Relaxed structures: SbSI

In SbSI, one Sb atom in 8 was replaced by P, Cd or Hg. All runs used one cell of 24 atoms, in which the atoms and the lattice relaxed.

SbSI (Pnma), relaxed in r2SCAN+D4:
{"group": "Pnma", "cell": {"a": 8.708, "b": 4.091, "c": 10.303}, "sites": [["I", "4c", 0.0111, 0.75, 0.6744], ["S", "4c", 0.1534, 0.25, 0.9568], ["Sb", "4c", 0.1139, 0.75, 0.1244]]}

SbSI (Pnma), relaxed in HSE06+D3(BJ):
{"group": "Pnma", "cell": {"a": 8.324, "b": 4.024, "c": 9.928}, "sites": [["I", "4c", 0.0064, 0.75, 0.6702], ["S", "4c", 0.1559, 0.25, 0.9506], ["Sb", "4c", 0.1272, 0.75, 0.1235]]}

P substituting for Sb in SbSI (Pnma), 1 in 8, relaxed in r2SCAN+D3(BJ):
24
Lattice="0 0 -8.1308 8.6501 -0.0107 0 0.0129 -10.2901 4.0654" pbc="T T T"
S 1.292 -0.436 -6.412
Sb 7.63 -1.334 -6.168
S 5.69 -4.679 -6.13
Sb 3.365 -3.866 -6.146
S 7.406 -9.836 -4.111
P 0.887 -9.495 -4.111
Sb 5.323 -6.444 -4.111
S 3.002 -5.581 -4.111
I 0.207 -3.246 -4.111
I 4.362 -1.736 -4.111
I 4.261 -8.473 -2.078
I 8.574 -6.938 -2.063
S 5.69 -4.679 -2.092
Sb 3.365 -3.866 -2.077
Sb 7.63 -1.334 -2.054
S 1.292 -0.436 -1.811
S 7.352 -9.888 -0.046
Sb 0.883 -8.714 -0.046
Sb 5.388 -6.421 -0.046
S 3.04 -5.598 -0.046
I 8.646 -3.457 -0.046
I 4.486 -1.753 -0.046
I 4.261 -8.473 1.987
I 8.574 -6.938 1.971

P substituting for Sb in SbSI (Pnma), 1 in 8, relaxed in rVV10:
24
Lattice="0 0 -8.2354 8.6135 0.0115 0 -0.0136 -10.3662 4.1177" pbc="T T T"
S 1.316 -0.444 -6.491
S 5.687 -4.689 -6.204
Sb 3.301 -3.885 -6.225
Sb 7.55 -1.312 -6.248
S 7.328 -9.849 -4.164
P 0.885 -9.533 -4.164
Sb 5.32 -6.483 -4.164
S 2.935 -5.629 -4.164
I 0.168 -3.323 -4.164
I 4.315 -1.684 -4.164
I 4.212 -8.566 -2.1
I 8.546 -6.95 -2.104
S 5.687 -4.689 -2.124
Sb 3.301 -3.885 -2.103
Sb 7.55 -1.312 -2.08
S 1.316 -0.444 -1.837
S 7.262 -9.915 -0.046
Sb 0.921 -8.821 -0.046
Sb 5.393 -6.468 -0.046
S 2.983 -5.647 -0.046
I 8.606 -3.491 -0.046
I 4.472 -1.71 -0.046
I 4.212 -8.566 2.007
I 8.546 -6.95 2.012

P substituting for Sb in SbSI (Pnma), 1 in 8, relaxed in r2SCAN+D4:
24
Lattice="0 0 -8.1442 8.6909 -0.0007 0 0.0009 -10.3496 4.0721" pbc="T T T"
S 1.295 -0.439 -6.427
Sb 3.395 -3.877 -6.156
Sb 7.679 -1.333 -6.178
S 5.71 -4.711 -6.139
S 7.431 -9.896 -4.118
P 0.87 -9.56 -4.118
Sb 5.322 -6.475 -4.118
S 3.011 -5.589 -4.118
I 0.221 -3.25 -4.118
I 4.4 -1.752 -4.118
I 4.253 -8.5 -2.08
I 8.597 -6.982 -2.062
S 5.71 -4.711 -2.097
Sb 3.395 -3.877 -2.08
Sb 7.679 -1.333 -2.058
S 1.295 -0.439 -1.809
S 7.378 -9.945 -0.046
Sb 0.859 -8.766 -0.046
Sb 5.387 -6.451 -0.046
S 3.049 -5.606 -0.046
I 8.681 -3.461 -0.046
I 4.526 -1.769 -0.046
I 4.253 -8.5 1.989
I 8.597 -6.982 1.971

P substituting for Sb in SbSI (Pnma), 1 in 8, relaxed in HSE06+D3(BJ):
24
Lattice="0 0 -8.0004 8.3166 -0.0013 0 0.0016 -9.961 4.0002" pbc="T T T"
S 1.258 -0.447 -6.299
Sb 7.243 -1.273 -6.07
S 5.486 -4.478 -6.029
Sb 3.142 -3.747 -6.047
S 7.082 -9.452 -4.045
P 0.888 -9.161 -4.045
Sb 5.202 -6.228 -4.045
S 2.86 -5.451 -4.045
I 0.158 -3.18 -4.045
I 4.15 -1.633 -4.045
S 5.486 -4.478 -2.062
I 4.106 -8.233 -2.044
I 8.276 -6.694 -2.044
Sb 3.142 -3.747 -2.044
Sb 7.243 -1.273 -2.02
S 1.258 -0.447 -1.791
S 7.041 -9.515 -0.045
Sb 0.957 -8.471 -0.045
Sb 5.269 -6.221 -0.045
S 2.903 -5.468 -0.045
I 8.308 -3.362 -0.045
I 4.292 -1.662 -0.045
I 4.106 -8.233 1.954
I 8.276 -6.694 1.954

Cd substituting for Sb in SbSI (Pnma), 1 in 8, relaxed in r2SCAN+D3(BJ):
24
Lattice="0 0 -8.0169 8.6806 0.1175 0 -0.1425 -10.4203 4.0084" pbc="T T T"
S 5.624 -4.717 -6.058
Sb 3.293 -3.859 -6.053
Sb 7.753 -1.112 -6.084
S 1.379 -0.388 -6.098
S 6.959 -10.016 -4.054
Cd 0.679 -9.048 -4.054
Sb 5.28 -6.437 -4.054
S 2.938 -5.611 -4.054
I 0.104 -3.453 -4.054
I 4.471 -1.77 -4.054
I 4.089 -8.526 -2.053
I 8.519 -6.918 -2.075
Sb 3.293 -3.859 -2.054
S 5.624 -4.717 -2.05
Sb 7.753 -1.112 -2.023
S 1.379 -0.388 -2.01
S 7.22 -9.8 -0.045
Sb 0.931 -9.169 -0.045
Sb 5.238 -6.476 -0.045
S 2.912 -5.598 -0.045
I 0.031 -3.399 -0.045
I 4.381 -1.817 -0.045
I 4.089 -8.526 1.962
I 8.519 -6.918 1.984

Cd substituting for Sb in SbSI (Pnma), 1 in 8, relaxed in rVV10:
24
Lattice="0 0 -8.1529 8.6616 0.0802 0 -0.0966 -10.4757 4.0765" pbc="T T T"
S 5.673 -4.712 -6.164
Sb 3.259 -3.909 -6.155
Sb 7.676 -1.177 -6.18
S 1.388 -0.417 -6.2
S 6.946 -10.093 -4.122
Cd 0.744 -9.118 -4.122
Sb 5.372 -6.462 -4.122
S 2.95 -5.691 -4.122
I 0.135 -3.528 -4.122
I 4.442 -1.739 -4.122
I 4.134 -8.608 -2.088
I 8.553 -6.955 -2.12
S 5.673 -4.712 -2.081
Sb 3.259 -3.909 -2.09
Sb 7.676 -1.177 -2.065
S 1.388 -0.417 -2.044
S 7.21 -9.878 -0.046
Sb 1 -9.234 -0.046
Sb 5.322 -6.513 -0.046
S 2.915 -5.678 -0.046
I 0.059 -3.476 -0.046
I 4.321 -1.78 -0.046
I 4.134 -8.608 1.996
I 8.553 -6.955 2.028

Cd substituting for Sb in SbSI (Pnma), 1 in 8, relaxed in r2SCAN+D4:
24
Lattice="0 0 -8.0305 8.7309 0.1314 0 -0.159 -10.4894 4.0153" pbc="T T T"
S 5.647 -4.756 -6.067
Sb 3.325 -3.877 -6.063
Sb 7.816 -1.105 -6.094
S 1.383 -0.377 -6.113
S 6.977 -10.091 -4.06
Cd 0.634 -9.108 -4.061
Sb 5.284 -6.472 -4.061
S 2.95 -5.627 -4.06
I 0.111 -3.461 -4.061
I 4.504 -1.789 -4.06
I 4.089 -8.56 -2.054
I 8.555 -6.963 -2.077
S 5.647 -4.756 -2.054
Sb 3.325 -3.877 -2.058
Sb 7.816 -1.105 -2.027
S 1.383 -0.377 -2.008
S 7.252 -9.863 -0.045
Sb 0.908 -9.23 -0.045
Sb 5.24 -6.517 -0.045
S 2.925 -5.615 -0.045
I 0.032 -3.407 -0.045
I 4.415 -1.839 -0.045
I 4.089 -8.56 1.963
I 8.555 -6.963 1.986

Cd substituting for Sb in SbSI (Pnma), 1 in 8, relaxed in HSE06+D3(BJ):
24
Lattice="0 0 -7.8563 8.3719 0.1442 0 -0.1739 -10.0907 3.9282" pbc="T T T"
Sb 7.386 -1.019 -5.966
S 5.403 -4.511 -5.942
Sb 3.059 -3.692 -5.931
S 1.363 -0.482 -5.94
S 6.761 -9.52 -3.972
Cd 0.905 -8.789 -3.972
Sb 5.123 -6.228 -3.972
S 2.776 -5.441 -3.972
I -0.016 -3.401 -3.972
I 4.327 -1.66 -3.972
I 3.882 -8.289 -2.026
I 8.192 -6.662 -2.038
S 5.403 -4.511 -2.003
Sb 3.059 -3.692 -2.014
Sb 7.386 -1.019 -1.979
S 1.363 -0.482 -2.005
S 6.916 -9.393 -0.044
Sb 0.972 -8.898 -0.044
Sb 5.081 -6.242 -0.044
S 2.741 -5.431 -0.044
I -0.036 -3.349 -0.044
I 4.255 -1.699 -0.044
I 3.882 -8.289 1.937
I 8.192 -6.662 1.95

Hg substituting for Sb in SbSI (Pnma), 1 in 8, relaxed in r2SCAN+D3(BJ):
24
Lattice="0 0 -8.0254 8.6797 0.0692 0 -0.083 -10.4219 4.0127" pbc="T T T"
S 5.67 -4.719 -6.062
Sb 3.328 -3.898 -6.06
Sb 7.735 -1.203 -6.084
S 1.356 -0.394 -6.106
S 6.967 -10.129 -4.058
Hg 0.7 -9.001 -4.058
Sb 5.35 -6.441 -4.058
S 2.993 -5.64 -4.058
I 0.199 -3.448 -4.058
I 4.438 -1.776 -4.058
I 4.16 -8.528 -2.051
I 8.551 -6.939 -2.055
S 5.67 -4.719 -2.054
Sb 3.328 -3.898 -2.056
Sb 7.735 -1.203 -2.031
S 1.356 -0.394 -2.01
S 7.26 -9.876 -0.045
Sb 0.959 -9.192 -0.045
Sb 5.301 -6.501 -0.045
S 2.965 -5.637 -0.045
I 0.068 -3.414 -0.045
I 4.361 -1.816 -0.045
I 4.16 -8.528 1.961
I 8.551 -6.939 1.965

Hg substituting for Sb in SbSI (Pnma), 1 in 8, relaxed in rVV10:
24
Lattice="0 0 -8.1682 8.6664 0.059 0 -0.0704 -10.4638 4.0841" pbc="T T T"
S 5.702 -4.705 -6.173
Sb 3.288 -3.915 -6.167
Sb 7.659 -1.234 -6.184
S 1.37 -0.448 -6.202
S 6.937 -10.152 -4.13
Hg 0.783 -9.064 -4.13
Sb 5.411 -6.455 -4.13
S 2.984 -5.687 -4.13
I 0.182 -3.522 -4.13
I 4.421 -1.722 -4.13
I 4.159 -8.587 -2.091
I 8.575 -6.941 -2.095
S 5.702 -4.705 -2.087
Sb 3.288 -3.915 -2.093
Sb 7.659 -1.234 -2.077
S 1.37 -0.448 -2.058
S 7.23 -9.908 -0.046
Sb 1.007 -9.247 -0.046
Sb 5.353 -6.523 -0.046
S 2.948 -5.681 -0.046
I 0.07 -3.485 -0.046
I 4.32 -1.751 -0.046
I 4.159 -8.587 1.999
I 8.575 -6.941 2.003

Hg substituting for Sb in SbSI (Pnma), 1 in 8, relaxed in r2SCAN+D4:
24
Lattice="0 0 -8.0387 8.7288 0.0751 0 -0.0901 -10.4902 4.0193" pbc="T T T"
S 5.695 -4.761 -6.071
Sb 3.362 -3.923 -6.069
Sb 7.798 -1.204 -6.095
S 1.36 -0.381 -6.12
S 6.999 -10.211 -4.065
Hg 0.662 -9.049 -4.065
Sb 5.361 -6.479 -4.065
S 3.009 -5.663 -4.065
I 0.21 -3.458 -4.065
I 4.472 -1.801 -4.065
I 4.173 -8.569 -2.053
I 8.585 -6.987 -2.056
S 5.695 -4.761 -2.058
Sb 3.362 -3.923 -2.06
Sb 7.798 -1.204 -2.034
S 1.36 -0.381 -2.009
S 7.3 -9.948 -0.045
Sb 0.946 -9.255 -0.045
Sb 5.308 -6.545 -0.045
S 2.982 -5.659 -0.045
I 0.075 -3.421 -0.045
I 4.393 -1.842 -0.045
I 4.173 -8.569 1.962
I 8.585 -6.987 1.965

Hg substituting for Sb in SbSI (Pnma), 1 in 8, relaxed in HSE06+D3(BJ):
24
Lattice="0 0 -7.8832 8.3845 0.0535 0 -0.0641 -10.076 3.9416" pbc="T T T"
S 5.494 -4.507 -5.958
Sb 3.132 -3.761 -5.954
Sb 7.382 -1.179 -5.971
S 1.333 -0.463 -5.974
S 6.757 -9.713 -3.986
Hg 0.851 -8.746 -3.986
Sb 5.258 -6.227 -3.986
S 2.885 -5.497 -3.986
I 0.148 -3.39 -3.986
I 4.277 -1.665 -3.986
I 4.036 -8.283 -2.021
I 8.275 -6.704 -2.025
S 5.494 -4.507 -2.014
Sb 3.132 -3.761 -2.018
Sb 7.382 -1.179 -2.001
S 1.333 -0.463 -1.998
S 7.015 -9.512 -0.044
Sb 1.031 -8.896 -0.044
Sb 5.209 -6.276 -0.044
S 2.85 -5.497 -0.044
I 0.055 -3.354 -0.044
I 4.207 -1.702 -0.044
I 4.036 -8.283 1.932
I 8.275 -6.704 1.936
